Relaxed structures: YCo2B2

In YCo2B2, one Co atom in 10 was replaced by Mn, Fe or Pd. All runs used one cell of 25 atoms, in which the atoms and the lattice relaxed.

Mn substituting for Co in YCo2B2 (I4/mmm), 1 in 10, relaxed in PBEsol (Quantum ESPRESSO):
{"group": "I-4", "cell": {"a": 7.908, "c": 9.23}, "sites": [["B", "4e", 0, 0, 0.3464], ["B", "8g", 0.0994, 0.7006, 0.1534], ["B", "8g", 0.0995, 0.6988, 0.8485], ["Co", "2c", 0, 0.5, 0.25], ["Co", "8g", 0.1003, 0.1975, 0.7496], ["Co", "8g", 0.1016, 0.2005, 0.2495], ["Mn", "2d", 0, 0.5, 0.75], ["Y", "2a", 0, 0, 0], ["Y", "8g", 0.1, 0.7002, 0.4994]]}

Fe substituting for Co in YCo2B2 (I4/mmm), 1 in 10, relaxed in PBEsol (Quantum ESPRESSO):
{"group": "I-4", "cell": {"a": 7.88, "c": 9.238}, "sites": [["B", "4e", 0, 0, 0.3482], ["B", "8g", 0.0992, 0.6982, 0.8481], ["B", "8g", 0.0995, 0.7003, 0.1519], ["Co", "2c", 0, 0.5, 0.25], ["Co", "8g", 0.1002, 0.1984, 0.7498], ["Co", "8g", 0.1009, 0.2003, 0.2499], ["Fe", "2d", 0, 0.5, 0.75], ["Y", "2a", 0, 0, 0], ["Y", "8g", 0.1, 0.7, 0.5]]}

Pd substituting for Co in YCo2B2 (I4/mmm), 1 in 10, relaxed in PBEsol (Quantum ESPRESSO):
{"group": "I-4", "cell": {"a": 7.898, "c": 9.323}, "sites": [["B", "4e", 0, 0, 0.3512], ["B", "8g", 0.1002, 0.6992, 0.1486], ["B", "8g", 0.1064, 0.713, 0.8559], ["Co", "2c", 0, 0.5, 0.25], ["Co", "8g", 0.0984, 0.201, 0.2507], ["Co", "8g", 0.1009, 0.1974, 0.7503], ["Pd", "2d", 0, 0.5, 0.75], ["Y", "2a", 0, 0, 0], ["Y", "8g", 0.1012, 0.7025, 0.4979]]}
